BeZnSnSiP4 (I-4)

This crystal was derived from BeCdSn2P4 (I-4) by replacing 50% of the Sn by Si in an ordered pattern, then replacing Cd by Zn.

We optimised the atoms and lattice with plane-wave r2SCAN in our DFT code, keeping the symmetry. We then ran the hybrid HSE06 (our DFT code) on the result. For comparison we relaxed it with PBEsol (our DFT code) and the machine-learned potential PET-MAD-S 1.6.

Computing times, on virtual CPUs of a shared AMD EPYC server
Method | k-points | One run
r2SCAN (our DFT code) | 6×6×6 | 57 s on 1 CPU
PBEsol (our DFT code) | 6×6×6 | 38 s on 1 CPU
GLLB-SC (GPAW) | 6×6×6 | not given
MGGAC (VASP) | 6×6×6 | not given
HISS (our DFT code) | 4×4×4 | 66 s on 1 CPU
HSE06 (our DFT code) | 4×4×4 | 60 s on 1 CPU
PET-MAD-S 1.6 | n/a | under 1 s on 1 CPU
One run is the wall time to compute the 8-atom cell from scratch, at fixed geometry with those k-points, plus any analysis of its bands, orbitals and charges, which differs between methods.

The formation energy's elemental references include orthorhombic P.

Band gap (eV): r2SCAN gives 1.10, HSE06 gives 1.57, PBEsol gives 0.70
Formation energy (eV/atom): r2SCAN gives −0.324, PBEsol gives −0.253, PET-MAD-S 1.6 gives −0.328
Volume per atom (Å³): r2SCAN gives 19.49, PBEsol gives 19.22, PET-MAD-S 1.6 gives 19.53
Mean static permittivity: r2SCAN gives 11.5
Bulk modulus (GPa): PBEsol gives 84, PET-MAD-S 1.6 gives 79
Harmonic-mean electron mass (m_e): r2SCAN gives 0.301, PBEsol gives 0.291
Harmonic-mean hole mass (m_e): r2SCAN gives 0.26, PBEsol gives 0.24

In r2SCAN the gap is indirect; the valence edge is mainly P p; the conduction edge is mainly P p and Sn s.

At 0 K, r2SCAN finds no imaginary vibration at the zone centre.

The crystal is tetragonal (I-4). Its primitive cell in extended XYZ format, in Å:
8
Lattice="-2.6835 2.6835 5.414 2.6835 -2.6835 5.414 2.6835 2.6835 -5.414" pbc="T T T"
Be 0 0 0
P 1.255 3.98 -1.209
P 1.297 1.428 6.623
P 1.428 -1.297 4.205
P 1.387 1.255 1.209
Zn 2.684 0 2.707
Si 0 0 5.414
Sn 0 2.684 2.707

Be has 4 P at 2.23 Å; Zn has 4 P at 2.35 Å; Si has 4 P at 2.28 Å.